Relaxed structures: Ni5Ga4Al

Films of Ni5Ga4Al with (110) faces were cut to different thicknesses. Each has the bulk's composition, and bare surfaces. The in-plane lattice was held at the bulk's, and all atoms relaxed.

The (110) surface of Ni5Ga4Al (P4/mmm), 4.1 Å film, relaxed in r2SCAN:
20
Lattice="14.1945 0 0 0 4.0912 0 0 0 15.0429" pbc="T T F"
Ga 1.419 0 6.368
Ga 4.24 0 6.353
Ga 9.954 0 6.353
Ga 12.776 0 6.368
Al 7.097 0 6.506
Ni 0 2.046 6.602
Ni 2.825 2.046 6.599
Ni 5.623 2.046 6.598
Ni 8.572 2.046 6.598
Ni 11.369 2.046 6.599
Ni 0 0 8.441
Ni 2.825 0 8.444
Ni 5.623 0 8.445
Ni 8.572 0 8.445
Ni 11.369 0 8.444
Al 7.097 2.046 8.537
Ga 1.419 2.046 8.674
Ga 4.24 2.046 8.69
Ga 9.954 2.046 8.69
Ga 12.776 2.046 8.674

The (110) surface of Ni5Ga4Al (P4/mmm), 4.1 Å film, relaxed in PBEsol:
20
Lattice="14.1706 0 0 0 4.0858 0 0 0 15.0429" pbc="T T F"
Ga 4.212 0 6.348
Ga 9.958 0 6.348
Ga 1.404 0 6.353
Ga 12.766 0 6.353
Al 7.085 0 6.51
Ni 0 2.043 6.609
Ni 2.798 2.043 6.606
Ni 5.588 2.043 6.612
Ni 8.583 2.043 6.612
Ni 11.373 2.043 6.606
Ni 0 0 8.434
Ni 2.798 0 8.437
Ni 5.588 0 8.431
Ni 8.583 0 8.431
Ni 11.373 0 8.437
Al 7.085 2.043 8.532
Ga 1.404 2.043 8.69
Ga 4.212 2.043 8.695
Ga 9.958 2.043 8.695
Ga 12.766 2.043 8.69

The (110) surface of Ni5Ga4Al (P4/mmm), 6.1 Å film, relaxed in r2SCAN:
30
Lattice="14.1945 0 0 0 4.0912 0 0 0 17.0858" pbc="T T F"
Ga 1.433 0 6.345
Ga 4.266 0 6.304
Ga 9.928 0 6.304
Ga 12.761 0 6.345
Al 7.097 0 6.479
Ni 0 2.046 6.619
Ni 2.842 2.046 6.608
Ni 5.657 2.046 6.621
Ni 8.537 2.046 6.621
Ni 11.353 2.046 6.608
Ni 0 0 8.543
Ni 2.847 0 8.543
Ni 5.655 0 8.543
Ni 8.539 0 8.543
Ni 11.348 0 8.543
Ga 1.427 2.046 8.543
Ga 4.253 2.046 8.543
Al 7.097 2.046 8.543
Ga 9.942 2.046 8.543
Ga 12.767 2.046 8.543
Ni 0 2.046 10.467
Ni 2.842 2.046 10.478
Ni 5.657 2.046 10.465
Ni 8.537 2.046 10.465
Ni 11.353 2.046 10.478
Al 7.097 0 10.607
Ga 1.433 0 10.74
Ga 12.761 0 10.74
Ga 4.266 0 10.782
Ga 9.928 0 10.782

The (110) surface of Ni5Ga4Al (P4/mmm), 6.1 Å film, relaxed in PBEsol:
30
Lattice="14.1706 0 0 0 4.0858 0 0 0 17.0858" pbc="T T F"
Ga 1.429 0 6.348
Ga 4.256 0 6.311
Ga 9.915 0 6.311
Ga 12.742 0 6.348
Al 7.085 0 6.472
Ni 0 2.043 6.62
Ni 2.835 2.043 6.608
Ni 5.648 2.043 6.621
Ni 8.523 2.043 6.621
Ni 11.336 2.043 6.608
Ni 0 0 8.543
Ni 2.839 0 8.543
Ni 5.644 0 8.543
Ni 8.527 0 8.543
Ni 11.331 0 8.543
Ga 1.424 2.043 8.543
Ga 4.245 2.043 8.543
Al 7.085 2.043 8.543
Ga 9.926 2.043 8.543
Ga 12.747 2.043 8.543
Ni 0 2.043 10.466
Ni 2.835 2.043 10.478
Ni 5.648 2.043 10.464
Ni 8.523 2.043 10.464
Ni 11.336 2.043 10.478
Al 7.085 0 10.614
Ga 1.429 0 10.738
Ga 12.742 0 10.738
Ga 4.256 0 10.775
Ga 9.915 0 10.775
